Relaxed structures from a DFT study of interstitial Cu in Nb2O5 (C2/c)

They can include metastable forms and reference structures, such as a clean host or a free molecule. Learned potentials proposed many of the starting structures, and made any amorphous part.

A periodic cell (CuNb20O50, charge +1), relaxed in r2SCAN:
71
Lattice="6.3972 -7.3394 0.0298 -7.8231 -2.4465 5.3619 -4.9713 -7.3394 -5.4214" pbc="T T T"
Nb -3.616 -11.024 -4.071
O -5.359 -6.864 -4.068
Nb -3.572 -6.125 -4.091
Nb -0.731 -13.468 -4.043
O -1.785 -15.016 -3.41
O -1.793 -10.147 -3.396
O 2.102 -11.923 -2.9
O -4.314 -9.5 -2.91
O -7.133 -10.027 -2.581
O -0.753 -7.568 -2.571
O -0.748 -12.486 -2.508
O -3.274 -11.854 -2.03
O 3.135 -9.391 -2.005
O -3.27 -6.954 -2.038
Nb -7.886 -8.453 -1.48
Nb -4.3 -13.397 -1.41
O -6.077 -12.654 -1.379
Nb -1.468 -10.944 -1.352
Nb 2.103 -10.925 -1.375
O 0.312 -10.21 -1.363
Nb -4.283 -8.492 -1.388
O -6.083 -7.777 -1.386
Nb -1.484 -6.056 -1.357
O 0.315 -5.323 -1.362
Nb 2.11 -5.994 -1.261
O -2.487 -14.289 -0.718
O -8.903 -11.868 -0.741
O -2.502 -9.397 -0.716
O 3.915 -6.938 -0.657
O -2.496 -4.505 -0.726
O -5.007 -14.94 -0.238
O -5.021 -10.011 -0.179
O 1.377 -7.593 -0.187
O -5.01 -5.137 -0.249
O 1.375 -2.708 -0.185
O -7.907 -9.557 0.052
O -7.853 -14.369 0.167
O -1.475 -11.91 0.191
O -1.473 -7.039 0.17
O -1.457 -2.132 0.173
O -10.39 -10.136 0.636
O -3.995 -12.579 0.659
O -3.997 -7.662 0.666
O 2.411 -5.234 0.704
O -3.988 -2.788 0.651
O -6.8 -11.757 1.313
Nb -8.617 -11.089 1.299
Nb -5.003 -11.061 1.329
O -0.42 -9.319 1.321
Cu -6.789 -8.645 1.252
Nb -2.201 -8.582 1.338
Nb 1.359 -8.601 1.327
O -6.779 -6.76 1.33
Nb -8.618 -6.081 1.318
Nb -4.933 -6.047 1.312
O -0.406 -4.441 1.324
Nb -2.171 -3.663 1.311
O -9.599 -7.667 1.941
O -3.212 -10.123 1.993
O -3.196 -5.218 1.991
O -5.706 -9.515 2.545
O 0.659 -7.049 2.488
O -5.734 -4.573 2.477
O -2.179 -7.586 2.868
O -8.581 -5.128 2.855
O -4.709 -2.065 3.339
O -4.696 -6.953 3.371
Nb -2.891 -10.909 4.042
O -1.107 -10.2 4.043
Nb -2.879 -6.06 4.044
Nb -5.723 -3.594 4.017

A periodic cell (CuNb20O50, charge +3, atomic moments summing to 1.9 μB), relaxed in r2SCAN:
71
Lattice="6.3972 -7.3394 0.0298 -7.8231 -2.4465 5.3619 -4.9713 -7.3394 -5.4214" pbc="T T T"
Nb -3.551 -11.006 -4.104
O -5.337 -6.878 -4.074
Nb -0.752 -13.508 -4.035
Nb -3.52 -6.325 -4.011
O -1.758 -15.033 -3.396
O -1.736 -10.138 -3.413
O 2.072 -11.878 -2.977
O -4.256 -9.472 -2.947
O -0.731 -12.495 -2.518
O -7.116 -10.075 -2.549
O -0.733 -7.596 -2.549
O -3.249 -11.858 -2.072
O 3.147 -9.395 -1.964
O -3.264 -6.931 -2.041
Nb -4.145 -13.434 -1.47
Nb -1.432 -10.949 -1.36
Nb -7.817 -8.562 -1.399
Nb -4.271 -8.518 -1.39
O -6.057 -7.792 -1.387
Nb -1.412 -6.031 -1.379
Nb 2.148 -10.924 -1.325
O 0.358 -10.237 -1.326
Nb 2.114 -6.078 -1.288
O 0.36 -5.301 -1.327
O -6.056 -12.802 -1.22
O -8.843 -11.865 -0.764
O -2.512 -14.333 -0.72
O -2.467 -9.403 -0.74
O 3.962 -6.946 -0.683
O -2.462 -4.517 -0.723
O -4.992 -10.057 -0.253
O -4.988 -5.187 -0.284
O 1.429 -7.618 -0.188
O 1.425 -2.727 -0.235
O -5.03 -14.942 -0.139
O -7.82 -9.53 0.147
O -7.753 -14.308 0.195
O -1.586 -11.951 0.165
O -1.421 -7.041 0.152
O -1.41 -2.156 0.203
O -10.341 -10.193 0.607
O -3.949 -2.826 0.649
Cu -6.028 -13.488 0.686
O -4.145 -12.628 0.707
O -3.958 -7.698 0.653
O 2.487 -5.223 0.678
Nb -8.522 -11.059 1.308
O -0.36 -9.362 1.309
Nb 1.419 -8.644 1.337
Nb -2.101 -8.544 1.29
O -6.797 -6.875 1.282
Nb -8.57 -6.163 1.321
Nb -5.007 -6.16 1.25
Nb -2.116 -3.709 1.322
O -6.71 -11.825 1.36
Nb -4.895 -10.835 1.377
O -0.35 -4.45 1.377
O -3.158 -10.129 1.977
O -9.597 -7.706 1.965
O -3.162 -5.26 1.975
O -5.691 -4.628 2.424
O -5.779 -9.467 2.476
O 0.664 -7.071 2.451
O -2.123 -7.615 2.85
O -8.574 -5.154 2.835
O -4.669 -2.081 3.339
O -4.667 -6.991 3.359
Nb -2.97 -6.073 3.912
Nb -5.693 -3.639 3.95
O -1.061 -10.229 4.033
Nb -2.838 -10.954 4.064

A periodic cell (CuNb20O50, charge +2, atomic moments summing to 1 μB), relaxed in r2SCAN:
71
Lattice="6.3972 -7.3394 0.0298 -7.8231 -2.4465 5.3619 -4.9713 -7.3394 -5.4214" pbc="T T T"
Nb -0.764 -13.519 -4.054
Nb -3.549 -11.029 -4.104
O -5.341 -6.867 -4.078
Nb -3.523 -6.292 -4.012
O -1.764 -15.046 -3.394
O -1.735 -10.137 -3.432
O 2.088 -11.892 -2.927
O -4.256 -9.484 -2.938
O -0.724 -12.482 -2.554
O -7.12 -10.074 -2.542
O -0.736 -7.598 -2.543
O -3.239 -11.858 -2.056
O 3.172 -9.412 -1.981
O -3.26 -6.939 -2.042
Nb -4.183 -13.408 -1.428
Nb -1.42 -10.953 -1.362
Nb -7.83 -8.546 -1.391
Nb -4.271 -8.52 -1.391
O -6.058 -7.796 -1.398
Nb -1.416 -6.028 -1.376
Nb 2.146 -10.919 -1.309
O 0.363 -10.215 -1.346
Nb 2.125 -6.078 -1.33
O 0.358 -5.315 -1.348
O -6.059 -12.763 -1.249
O -8.849 -11.862 -0.761
O -2.506 -14.337 -0.714
O -2.467 -9.416 -0.732
O 3.932 -6.979 -0.687
O -2.452 -4.512 -0.717
O -4.978 -5.177 -0.272
O -4.999 -10.059 -0.249
O 1.406 -7.621 -0.189
O 1.425 -2.733 -0.229
O -5.053 -14.888 -0.1
O -7.9 -14.402 0.096
O -1.448 -11.959 0.15
O -7.819 -9.526 0.15
O -1.423 -7.043 0.15
O -1.41 -2.156 0.205
O -10.345 -10.174 0.614
O -3.958 -7.7 0.643
Cu -6.13 -13.504 0.749
O -3.954 -12.547 0.678
O 2.427 -5.261 0.69
O -3.949 -2.812 0.658
Nb -8.527 -11.05 1.308
Nb -4.871 -10.905 1.346
O -0.366 -9.354 1.321
Nb -2.112 -8.552 1.293
Nb 1.411 -8.62 1.339
O -6.787 -6.887 1.266
Nb -5.01 -6.166 1.257
Nb -8.565 -6.145 1.316
Nb -2.131 -3.712 1.337
O -6.716 -11.818 1.364
O -0.357 -4.444 1.374
O -3.161 -10.114 1.987
O -9.589 -7.692 1.966
O -3.178 -5.256 1.963
O -5.701 -4.623 2.427
O -5.753 -9.502 2.476
O 0.677 -7.074 2.496
O -2.119 -7.597 2.838
O -8.536 -5.149 2.84
O -4.684 -6.993 3.323
O -4.669 -2.087 3.353
Nb -2.946 -6.07 3.929
O -1.061 -10.223 4.046
Nb -5.692 -3.642 3.957
Nb -2.837 -10.965 4.062

A periodic cell (CuNb20O50, charge +5), relaxed in r2SCAN:
71
Lattice="6.3972 -7.3394 0.0298 -7.8231 -2.4465 5.3619 -4.9713 -7.3394 -5.4214" pbc="T T T"
Nb -3.549 -10.985 -4.106
O -5.329 -6.892 -4.087
Nb -0.748 -13.518 -4.01
Nb -3.521 -6.38 -3.952
O -1.762 -15.021 -3.387
O -1.732 -10.139 -3.402
O 2.044 -11.84 -3.052
O -4.24 -9.449 -2.964
O -7.112 -10.071 -2.56
O -0.747 -7.599 -2.566
O -0.728 -12.501 -2.496
O -3.251 -11.858 -2.097
O 3.14 -9.379 -1.966
O -3.287 -6.91 -2.033
Nb -4.121 -13.438 -1.502
Nb -1.436 -10.944 -1.367
Nb -7.799 -8.578 -1.402
Nb -4.281 -8.546 -1.373
O -6.054 -7.786 -1.385
Nb -1.395 -6.017 -1.389
Nb 2.155 -10.896 -1.316
O 0.36 -10.245 -1.313
O 0.37 -5.287 -1.304
Nb 2.091 -6.134 -1.236
O -6.057 -12.825 -1.121
O -8.846 -11.876 -0.761
O -2.556 -14.368 -0.715
O -2.46 -9.394 -0.741
O 3.98 -6.932 -0.682
O -2.464 -4.515 -0.729
O -4.987 -10.071 -0.262
O -4.987 -5.196 -0.33
O 1.431 -7.622 -0.17
O 1.421 -2.721 -0.246
O -5.071 -14.889 -0.1
O -7.796 -9.556 0.145
O -1.41 -7.034 0.15
O -7.688 -14.238 0.247
O -1.698 -11.963 0.157
O -1.399 -2.157 0.201
O -10.328 -10.181 0.588
O -3.951 -2.836 0.632
Cu -5.993 -13.471 0.656
O -4.203 -12.641 0.712
O -3.953 -7.694 0.658
O 2.551 -5.186 0.654
Nb -5.024 -6.154 1.213
Nb -8.513 -11.071 1.292
O -0.358 -9.385 1.302
Nb -2.081 -8.511 1.28
O -6.804 -6.879 1.256
Nb -8.568 -6.177 1.332
Nb -2.09 -3.706 1.308
O -6.679 -11.878 1.369
Nb -4.887 -10.767 1.414
Nb 1.409 -8.685 1.374
O -0.334 -4.459 1.405
O -3.153 -10.116 1.979
O -9.609 -7.711 1.977
O -3.14 -5.262 1.993
O 0.634 -7.074 2.432
O -5.677 -4.633 2.398
O -5.828 -9.455 2.462
O -8.582 -5.151 2.836
O -2.103 -7.615 2.866
O -4.664 -2.082 3.322
O -4.685 -7.003 3.355
Nb -3.059 -6.111 3.858
Nb -5.688 -3.658 3.937
O -1.04 -10.213 4.035
Nb -2.807 -10.944 4.066

A periodic cell (CuNb20O50, charge +4, atomic moments summing to 0.9 μB), relaxed in r2SCAN:
71
Lattice="6.3972 -7.3394 0.0298 -7.8231 -2.4465 5.3619 -4.9713 -7.3394 -5.4214" pbc="T T T"
Nb -3.553 -11.004 -4.111
O -5.338 -6.882 -4.084
Nb -0.761 -13.512 -4.03
Nb -3.525 -6.364 -3.959
O -1.765 -15.034 -3.389
O -1.733 -10.138 -3.42
O 2.042 -11.839 -3.037
O -4.248 -9.461 -2.956
O -0.747 -7.603 -2.561
O -0.734 -12.491 -2.52
O -7.113 -10.079 -2.549
O -3.249 -11.852 -2.08
O 3.155 -9.394 -1.971
O -3.285 -6.911 -2.037
Nb -4.124 -13.424 -1.466
Nb -1.428 -10.944 -1.361
Nb -7.809 -8.573 -1.399
Nb -4.282 -8.544 -1.379
O -6.057 -7.791 -1.391
Nb -1.404 -6.014 -1.391
Nb 2.15 -10.897 -1.315
O 0.363 -10.226 -1.327
Nb 2.1 -6.112 -1.275
O 0.364 -5.295 -1.33
O -6.056 -12.815 -1.117
O -8.846 -11.87 -0.764
O -2.535 -14.356 -0.709
O -2.464 -9.398 -0.74
O 3.956 -6.955 -0.686
O -2.464 -4.512 -0.734
O -4.998 -10.065 -0.258
O -4.986 -5.193 -0.328
O 1.413 -7.62 -0.176
O 1.424 -2.726 -0.242
O -5.079 -14.873 -0.081
O -7.8 -9.551 0.147
O -1.413 -7.033 0.144
O -7.784 -14.317 0.187
O -1.589 -11.96 0.156
O -1.403 -2.157 0.206
O -10.332 -10.178 0.6
O -3.953 -2.827 0.633
Cu -6.014 -13.476 0.675
O -4.098 -12.6 0.704
O -3.955 -7.693 0.651
O 2.483 -5.228 0.67
Nb -5.009 -6.148 1.22
Nb -8.513 -11.069 1.298
O -0.36 -9.369 1.311
Nb -2.083 -8.516 1.28
O -6.788 -6.878 1.269
Nb -8.556 -6.165 1.33
Nb -2.11 -3.711 1.32
O -6.68 -11.886 1.362
Nb -4.862 -10.811 1.39
Nb 1.413 -8.652 1.356
O -0.348 -4.454 1.392
O -3.15 -10.111 1.98
O -9.604 -7.701 1.97
O -3.161 -5.26 1.974
O -5.687 -4.627 2.405
O -5.814 -9.497 2.474
O 0.65 -7.079 2.472
O -2.104 -7.595 2.849
O -8.562 -5.145 2.839
O -4.663 -2.086 3.336
O -4.682 -7.006 3.352
Nb -3.029 -6.109 3.903
Nb -5.69 -3.651 3.94
O -1.045 -10.211 4.044
Nb -2.811 -10.951 4.072

A periodic cell (CuNb20O50, charge +1), relaxed in r2SCAN:
71
Lattice="6.3972 -7.3394 0.0298 -7.8231 -2.4465 5.3619 -4.9713 -7.3394 -5.4214" pbc="T T T"
Nb -3.525 -11.062 -4.085
O -5.321 -6.906 -4.062
Nb -0.743 -13.568 -4.048
Nb -3.52 -6.241 -4.038
O -1.743 -15.084 -3.387
O -1.724 -10.164 -3.416
O -4.247 -9.525 -2.921
O 2.154 -11.991 -2.813
O -0.704 -12.514 -2.552
O -7.098 -10.09 -2.53
O -0.711 -7.624 -2.507
O -3.218 -11.891 -2.034
O 3.18 -9.447 -1.984
O -3.22 -6.991 -2.027
Nb -4.221 -13.423 -1.391
O -6.031 -12.718 -1.404
Nb -1.418 -10.991 -1.353
O 0.37 -10.253 -1.354
Nb -7.818 -8.55 -1.375
Nb -4.248 -8.537 -1.389
O -6.036 -7.818 -1.38
Nb 2.156 -10.947 -1.26
Nb -1.414 -6.068 -1.341
Nb 2.149 -6.091 -1.331
O 0.369 -5.358 -1.338
O -2.464 -14.35 -0.707
O -8.838 -11.892 -0.745
O -2.447 -9.447 -0.717
O 3.941 -7.019 -0.674
O -2.43 -4.543 -0.678
O -4.967 -10.087 -0.235
O 1.423 -7.65 -0.177
O -4.97 -5.198 -0.213
O 1.437 -2.757 -0.205
O -5.005 -14.917 -0.136
O -7.883 -14.48 0.073
O -1.417 -11.981 0.171
O -7.817 -9.526 0.165
O -1.409 -7.078 0.181
O -1.407 -2.185 0.208
O -10.342 -10.185 0.632
O -3.932 -12.596 0.674
O -3.942 -7.733 0.658
O 2.446 -5.293 0.705
O -3.935 -2.836 0.689
Cu -6.457 -13.607 0.987
O -6.731 -11.749 1.344
Nb -8.553 -11.038 1.324
Nb -4.898 -10.986 1.336
O -0.357 -9.382 1.334
Nb -2.122 -8.61 1.321
O -6.773 -6.923 1.288
Nb -8.556 -6.176 1.318
Nb -4.998 -6.209 1.301
Nb 1.411 -8.631 1.357
O -0.337 -4.465 1.358
Nb -2.111 -3.734 1.358
O -3.151 -10.16 1.999
O -9.564 -7.723 1.975
O -3.165 -5.282 1.986
O -5.698 -9.519 2.487
O 0.708 -7.109 2.525
O -5.692 -4.653 2.46
O -8.521 -5.189 2.85
O -2.118 -7.635 2.853
O -4.667 -7.009 3.342
O -4.653 -2.118 3.371
Nb -2.877 -6.06 3.944
Nb -5.68 -3.662 3.984
Nb -2.835 -11 4.057
O -1.058 -10.257 4.051

A periodic cell (CuNb48O120, charge +1), relaxed in r2SCAN:
169
Lattice="-12.7944 0 -0.0595 -3.5454 7.3394 -10.813 -3.5454 -7.3394 -10.813" pbc="T T T"
O -17.441 -0.371 -20.986
O -7.446 0.471 -20.278
O -10.247 -0.367 -19.627
O -12.738 0.244 -19.072
O -15.619 -0.254 -18.83
O -11.737 -2.09 -18.256
O -18.136 0.362 -18.294
Nb -9.932 -1.176 -17.588
Nb -6.365 -1.186 -17.583
O -8.15 -0.453 -17.584
Nb -16.352 1.261 -17.617
O -14.55 1.981 -17.621
Nb -12.75 1.313 -17.519
O -17.362 -2.086 -16.967
O -17.356 2.814 -16.97
O -10.948 0.362 -16.916
O -7.091 -2.721 -16.417
O -13.49 -0.273 -16.428
O -7.085 2.17 -16.43
O -9.929 -2.163 -16.05
O -16.328 0.273 -16.09
O -9.93 2.729 -16.035
O -12.462 -2.806 -15.564
O -12.453 2.086 -15.554
O -6.053 -0.359 -15.54
O -8.877 -4.432 -14.88
Nb -10.653 -3.69 -14.901
Nb -7.091 -3.7 -14.88
O -15.27 -1.996 -14.915
Nb -17.056 -1.268 -14.918
Nb -13.488 -1.269 -14.904
O -8.855 0.448 -14.879
Nb -10.633 1.172 -14.876
Nb -7.071 1.187 -14.898
O -15.264 2.905 -14.924
Nb -17.049 3.639 -14.922
Nb -13.488 3.65 -14.902
O -5.286 -2.805 -14.208
O -11.675 -0.359 -14.238
O -5.277 2.091 -14.219
O -11.68 4.534 -14.237
O -14.207 -4.611 -13.762
O -14.215 5.173 -13.75
O -7.803 -2.152 -13.727
O -14.2 0.28 -13.747
O -7.806 2.728 -13.74
O -17.056 -5.168 -13.372
O -10.653 -2.722 -13.357
O -17.044 -0.269 -13.392
O -17.049 4.616 -13.383
O -10.64 2.165 -13.346
O -13.172 -2.081 -12.864
O -13.166 2.81 -12.871
O -6.782 -4.523 -12.832
O -6.765 0.38 -12.845
O -6.779 5.252 -12.833
Nb -11.391 -6.028 -12.287
Nb -7.784 -6.076 -12.187
O -9.586 -5.358 -12.187
Nb -14.205 -3.623 -12.23
Nb -4.977 -3.616 -12.158
O -15.985 -2.892 -12.221
Nb -11.367 -1.163 -12.202
Nb -7.788 -1.151 -12.203
O -9.581 -0.441 -12.197
Nb -14.189 1.273 -12.221
Nb -4.96 1.283 -12.178
O -15.973 2.008 -12.227
Nb -11.363 3.707 -12.196
Nb -7.8 3.701 -12.203
O -9.581 4.442 -12.188
Nb -14.207 6.161 -12.213
Nb -4.981 6.153 -12.159
O -12.391 -4.521 -11.556
O -5.996 -2.067 -11.517
O -12.391 0.373 -11.545
O -5.994 2.812 -11.522
O -12.411 5.238 -11.545
O -14.908 -5.165 -11.061
O -14.92 -0.263 -11.052
O -8.508 -2.701 -11.046
O -8.519 2.167 -11.032
O -14.925 4.609 -11.049
O -8.522 7.087 -10.972
O -11.412 -7.13 -10.754
O -11.368 -2.136 -10.66
O -11.362 2.733 -10.655
O -4.978 -4.603 -10.625
O -4.956 0.297 -10.637
O -4.97 5.166 -10.626
O -13.898 -2.788 -10.173
O -13.884 2.086 -10.17
O -7.496 -5.236 -10.128
O -7.485 -0.349 -10.145
O -7.486 4.511 -10.147
Cu -10.283 -6.204 -9.552
Nb -14.906 -6.152 -9.526
Nb -5.69 -6.151 -9.462
O -10.289 -4.31 -9.479
Nb -12.142 -3.636 -9.496
Nb -8.438 -3.625 -9.488
O -3.9 -1.979 -9.464
Nb -14.92 -1.229 -9.511
Nb -5.669 -1.222 -9.48
O -10.297 0.461 -9.494
Nb -12.081 1.188 -9.494
Nb -8.514 1.189 -9.493
O -3.903 2.873 -9.465
Nb -14.923 3.613 -9.524
Nb -5.677 3.617 -9.466
O -10.297 5.352 -9.491
Nb -12.114 6.014 -9.511
Nb -8.486 6.019 -9.473
O -13.096 -5.238 -8.863
O -6.691 -2.784 -8.814
O -13.109 -0.35 -8.844
O -6.713 2.089 -8.82
O -13.112 4.506 -8.841
O -2.821 -4.605 -8.305
O -9.223 -2.129 -8.33
O -2.843 0.295 -8.293
O -9.233 2.735 -8.332
O -2.831 5.164 -8.301
O -12.077 2.166 -7.955
O -5.685 -5.163 -7.928
O -12.088 -2.701 -7.944
O -5.673 -0.258 -7.937
O -5.676 4.612 -7.938
O -14.597 -2.069 -7.471
O -14.602 2.81 -7.466
O -8.199 -4.518 -7.428
O -8.203 0.376 -7.443
Nb -6.387 -3.624 -6.754
Nb -2.82 -3.617 -6.77
O -4.606 -2.893 -6.765
Nb -12.805 -1.151 -6.785
Nb -9.227 -1.16 -6.785
O -11.013 -0.44 -6.792
Nb -6.406 1.277 -6.767
Nb -2.84 1.28 -6.753
O -4.62 2.008 -6.761
Nb -12.798 3.7 -6.785
Nb -9.232 3.711 -6.792
O -11.016 4.442 -6.8
O -7.42 -2.079 -6.125
O -13.83 0.38 -6.142
O -7.429 2.815 -6.119
O -9.941 -2.722 -5.632
O -3.551 -0.271 -5.597
O -9.955 2.169 -5.642
O -12.791 -2.152 -5.261
O -6.395 0.283 -5.243
O -12.79 2.729 -5.247
O -8.921 -0.357 -4.751
O -2.514 -2.807 -4.721
O -2.525 2.091 -4.71
O -5.325 -1.997 -4.075
Nb -7.108 -1.27 -4.087
Nb -3.54 -1.268 -4.071
O -11.742 0.45 -4.109
Nb -13.527 1.187 -4.091
Nb -9.965 1.175 -4.112
O -1.746 -0.36 -3.389
O -8.143 2.087 -3.434
O -4.263 0.273 -2.9
O -7.101 -0.27 -2.567
O -9.648 0.36 -2.075
O -12.445 -0.455 -1.404
O -2.457 0.363 -0.694

A periodic cell (CuNb48O120, charge +3, atomic moments summing to 1.9 μB), relaxed in r2SCAN:
169
Lattice="-12.7944 0 -0.0595 -3.5454 7.3394 -10.813 -3.5454 -7.3394 -10.813" pbc="T T T"
O -17.432 -0.403 -20.998
O -7.445 0.455 -20.261
O -10.243 -0.367 -19.613
O -12.766 0.275 -19.148
O -15.648 -0.278 -18.791
O -18.171 0.392 -18.277
O -11.743 -2.087 -18.246
Nb -9.941 -1.202 -17.557
O -8.157 -0.459 -17.563
Nb -16.306 1.284 -17.608
Nb -12.746 1.261 -17.615
O -14.537 2.001 -17.613
Nb -6.391 -1.21 -17.545
O -17.371 -2.081 -16.955
O -17.357 2.808 -16.969
O -10.967 0.35 -16.928
O -13.505 -0.281 -16.468
O -7.118 -2.74 -16.418
O -7.077 2.162 -16.431
O -16.322 0.28 -16.078
O -9.937 -2.17 -16.015
O -9.934 2.719 -16.047
O -12.47 -2.803 -15.551
O -12.449 2.071 -15.566
O -6.066 -0.364 -15.524
O -8.895 -4.445 -14.865
Nb -10.687 -3.705 -14.866
Nb -7.134 -3.709 -14.875
O -15.277 -1.998 -14.873
Nb -17.045 -1.234 -14.925
Nb -13.496 -1.244 -14.928
O -8.867 0.452 -14.872
Nb -10.654 1.171 -14.883
Nb -7.086 1.188 -14.883
O -15.259 2.886 -14.918
Nb -17.039 3.616 -14.896
Nb -13.474 3.614 -14.938
O -5.275 -2.813 -14.191
O -11.688 -0.373 -14.22
O -5.277 2.077 -14.203
O -11.673 4.527 -14.249
O -14.245 -4.626 -13.789
O -14.198 0.298 -13.764
O -14.208 5.165 -13.792
O -7.804 -2.17 -13.709
O -7.792 2.731 -13.722
O -17.044 -5.179 -13.377
O -17.047 -0.287 -13.373
O -10.647 2.166 -13.355
O -17.043 4.61 -13.371
O -10.684 -2.731 -13.322
O -13.209 -2.081 -12.878
O -13.164 2.829 -12.877
O -6.789 -4.542 -12.812
O -6.777 0.363 -12.826
O -6.767 5.26 -12.825
Nb -14.089 -3.667 -12.28
Nb -5.085 -3.629 -12.27
Nb -14.198 6.12 -12.252
Nb -11.368 -6.127 -12.207
Nb -7.829 -6.126 -12.151
O -9.599 -5.36 -12.168
Nb -11.381 -1.158 -12.191
Nb -7.805 -1.162 -12.18
O -9.601 -0.457 -12.156
Nb -14.185 1.303 -12.243
Nb -4.967 1.268 -12.154
O -15.983 1.998 -12.222
Nb -11.347 3.731 -12.218
Nb -7.782 3.71 -12.185
O -9.57 4.447 -12.192
Nb -4.963 6.16 -12.152
O -15.993 -3.019 -12.031
O -12.399 0.381 -11.552
O -12.446 -4.551 -11.538
O -5.994 -2.084 -11.527
O -5.989 2.805 -11.502
O -12.384 5.256 -11.548
O -14.915 -0.252 -11.07
O -14.91 4.601 -11.065
O -8.518 -2.72 -11.022
O -8.512 2.17 -11.019
O -8.508 7.044 -11.004
O -14.97 -5.152 -10.939
O -11.376 -7.077 -10.655
O -11.522 -2.174 -10.659
O -11.349 2.747 -10.663
O -4.889 -4.525 -10.567
O -4.94 0.264 -10.622
O -4.966 5.181 -10.617
O -13.882 2.09 -10.169
O -7.455 -5.238 -10.141
Cu -15.962 -3.697 -10.124
O -14.087 -2.841 -10.106
O -7.474 -0.364 -10.131
O -7.48 4.526 -10.129
Nb -5.714 -6.176 -9.454
O -10.316 -4.42 -9.486
Nb -12.094 -3.722 -9.471
Nb -8.512 -3.697 -9.487
Nb -5.706 -1.235 -9.454
Nb -14.857 -1.039 -9.45
O -10.29 0.459 -9.493
Nb -12.039 1.247 -9.517
Nb -8.503 1.201 -9.478
O -3.893 2.907 -9.454
Nb -14.905 3.63 -9.523
Nb -5.676 3.63 -9.455
O -10.278 5.312 -9.474
Nb -12.047 6.036 -9.489
Nb -8.499 6.046 -9.46
Nb -14.874 -6.332 -9.415
O -3.865 -2.02 -9.419
O -13.126 -5.265 -8.832
O -6.699 -2.799 -8.824
O -13.091 -0.345 -8.847
O -6.703 2.085 -8.807
O -13.103 4.528 -8.845
O -2.885 -4.547 -8.359
O -9.227 -2.164 -8.346
O -2.908 0.334 -8.281
O -9.23 2.728 -8.319
O -2.821 5.19 -8.293
O -12.108 -2.722 -7.954
O -12.073 2.179 -7.959
O -5.675 -5.17 -7.934
O -5.669 -0.275 -7.921
O -5.676 4.611 -7.916
O -8.19 -4.529 -7.45
O -14.604 2.815 -7.457
O -14.61 -2.06 -7.424
O -8.192 0.36 -7.438
Nb -6.397 -3.637 -6.763
O -4.596 -2.904 -6.754
Nb -12.787 -1.179 -6.758
Nb -9.221 -1.187 -6.802
O -11.001 -0.457 -6.79
Nb -6.42 1.276 -6.755
Nb -12.797 3.716 -6.783
Nb -9.233 3.71 -6.78
O -11.015 4.445 -6.782
Nb -2.816 -3.588 -6.704
Nb -2.848 1.321 -6.698
O -4.623 2.013 -6.738
O -7.411 -2.087 -6.122
O -13.824 0.368 -6.146
O -7.431 2.813 -6.102
O -9.932 -2.742 -5.658
O -3.545 -0.268 -5.583
O -9.946 2.154 -5.636
O -12.799 2.725 -5.256
O -12.777 -2.167 -5.237
O -6.396 0.281 -5.229
O -8.908 -0.382 -4.757
O -2.512 -2.815 -4.718
O -2.531 2.095 -4.698
O -5.315 -1.998 -4.07
Nb -7.094 -1.281 -4.09
Nb -3.531 -1.26 -4.054
O -11.723 0.434 -4.104
Nb -9.929 1.141 -4.122
Nb -13.496 1.169 -4.102
O -1.738 -0.359 -3.388
O -8.164 2.083 -3.413
O -4.27 0.274 -2.893
O -7.11 -0.29 -2.54
O -9.642 0.353 -2.055
O -12.425 -0.462 -1.399
O -2.43 0.391 -0.688
